Relaxed structures: HgZn2Se3

In HgZn2Se3, a fraction x of the Zn atoms was replaced by Mg. Every composition used one cell of 12 atoms with 4 of these sites, and the atoms and the lattice relaxed.

HgMgZnSe3 (P1), relaxed in PBEsol (VASP):
12
Lattice="2.0834 6.2535 2.9643 -2.0833 6.2489 -2.9546 -4.1666 0.0046 5.9188" pbc="T T T"
Hg 0 0.041 0.022
Zn 0 8.343 0.01
Se -4.166 6.307 1.345
Se 0 6.307 1.345
Se 0 10.301 1.469
Se 0 2.143 1.631
Mg -2.083 10.378 2.95
Zn -2.084 2.094 2.965
Hg -2.083 6.295 2.986
Se -2.083 4.052 4.424
Se -2.083 8.396 4.595
Mg -4.167 4.129 5.904

HgMg2Se3 (Imm2), relaxed in PBEsol (VASP):
{"group": "Imm2", "cell": {"a": 4.271, "b": 12.719, "c": 5.972}, "sites": [["Hg", "2a", 0, 0, 0.0015], ["Mg", "4d", 0, 0.3321, 0.9978], ["Se", "2b", 0, 0.5, 0.2368], ["Se", "4d", 0, 0.1712, 0.2582]]}
